Relaxed structures: PbSn2ZnTe4

Hydrostatic pressure was applied to PbSn2ZnTe4. The atoms and the lattice relaxed at each pressure.

PbSn2ZnTe4 (Pmm2), unstable to distortion according to a learned potential, relaxed in WC (GPAW):
{"group": "Pmm2", "cell": {"a": 4.344, "b": 6.245, "c": 8.768}, "sites": [["Pb", "1a", 0, 0, 0.0017], ["Sn", "1a", 0, 0, 0.4959], ["Sn", "1d", 0.5, 0.5, 0.7396], ["Te", "1b", 0, 0.5, 0.0376], ["Te", "1b", 0, 0.5, 0.4886], ["Te", "1c", 0.5, 0, 0.2592], ["Te", "1c", 0.5, 0, 0.745], ["Zn", "1d", 0.5, 0.5, 0.2324]]}

PbSn2ZnTe4 (Pmm2), at 0.5 GPa, relaxed in r2SCAN (VASP):
{"group": "Pmm2", "cell": {"a": 4.396, "b": 6.314, "c": 9.065}, "sites": [["Pb", "1a", 0, 0, 0.0011], ["Sn", "1a", 0, 0, 0.4966], ["Sn", "1d", 0.5, 0.5, 0.7296], ["Te", "1b", 0, 0.5, 0.043], ["Te", "1b", 0, 0.5, 0.5025], ["Te", "1c", 0.5, 0, 0.267], ["Te", "1c", 0.5, 0, 0.7526], ["Zn", "1d", 0.5, 0.5, 0.2076]]}

PbSn2ZnTe4 (Pmm2), at 0.5 GPa, relaxed in PBEsol (VASP):
{"group": "Pmm2", "cell": {"a": 4.335, "b": 6.232, "c": 8.727}, "sites": [["Pb", "1a", 0, 0, 0.0007], ["Sn", "1a", 0, 0, 0.4948], ["Sn", "1d", 0.5, 0.5, 0.7428], ["Te", "1b", 0, 0.5, 0.0364], ["Te", "1b", 0, 0.5, 0.4863], ["Te", "1c", 0.5, 0, 0.2576], ["Te", "1c", 0.5, 0, 0.7432], ["Zn", "1d", 0.5, 0.5, 0.2382]]}

PbSn2ZnTe4 (Pmm2), at 1 GPa, relaxed in r2SCAN (VASP):
{"group": "Pmm2", "cell": {"a": 4.375, "b": 6.29, "c": 8.981}, "sites": [["Pb", "1a", 0, 0, 0.0018], ["Sn", "1a", 0, 0, 0.4969], ["Sn", "1d", 0.5, 0.5, 0.7313], ["Te", "1b", 0, 0.5, 0.0418], ["Te", "1b", 0, 0.5, 0.4988], ["Te", "1c", 0.5, 0, 0.2651], ["Te", "1c", 0.5, 0, 0.7503], ["Zn", "1d", 0.5, 0.5, 0.2139]]}

PbSn2ZnTe4 (Pmm2), at 1 GPa, relaxed in PBEsol (VASP):
{"group": "Pmm2", "cell": {"a": 4.294, "b": 6.218, "c": 8.711}, "sites": [["Pb", "1a", 0, 0, 0.9999], ["Sn", "1a", 0, 0, 0.4938], ["Sn", "1d", 0.5, 0.5, 0.7469], ["Te", "1b", 0, 0.5, 0.0338], ["Te", "1b", 0, 0.5, 0.4828], ["Te", "1c", 0.5, 0, 0.2558], ["Te", "1c", 0.5, 0, 0.7418], ["Zn", "1d", 0.5, 0.5, 0.2453]]}

PbSn2ZnTe4 (Pmm2), at 1.5 GPa, relaxed in r2SCAN (VASP) (doubtful: two programs disagree under PBEsol):
{"group": "Pmm2", "cell": {"a": 4.359, "b": 6.269, "c": 8.909}, "sites": [["Pb", "1a", 0, 0, 0.0016], ["Sn", "1a", 0, 0, 0.4965], ["Sn", "1d", 0.5, 0.5, 0.7333], ["Te", "1b", 0, 0.5, 0.041], ["Te", "1b", 0, 0.5, 0.496], ["Te", "1c", 0.5, 0, 0.2634], ["Te", "1c", 0.5, 0, 0.7483], ["Zn", "1d", 0.5, 0.5, 0.2199]]}

PbSn2ZnTe4 (Pmm2), at 1.5 GPa, relaxed in PBEsol (VASP) (doubtful: two programs disagree under PBEsol):
{"group": "Pmm2", "cell": {"a": 4.281, "b": 6.198, "c": 8.679}, "sites": [["Pb", "1a", 0, 0, 0.9991], ["Sn", "1a", 0, 0, 0.4932], ["Sn", "1d", 0.5, 0.5, 0.7489], ["Te", "1b", 0, 0.5, 0.033], ["Te", "1b", 0, 0.5, 0.482], ["Te", "1c", 0.5, 0, 0.2548], ["Te", "1c", 0.5, 0, 0.7408], ["Zn", "1d", 0.5, 0.5, 0.2482]]}

PbSn2ZnTe4 (Pmm2), at 1.5 GPa, relaxed in WC (GPAW):
{"group": "Pmm2", "cell": {"a": 4.275, "b": 6.19, "c": 8.667}, "sites": [["Pb", "1a", 0, 0, 0.9993], ["Sn", "1a", 0, 0, 0.4933], ["Sn", "1d", 0.5, 0.5, 0.7487], ["Te", "1b", 0, 0.5, 0.0329], ["Te", "1b", 0, 0.5, 0.4819], ["Te", "1c", 0.5, 0, 0.2548], ["Te", "1c", 0.5, 0, 0.7411], ["Zn", "1d", 0.5, 0.5, 0.248]]}
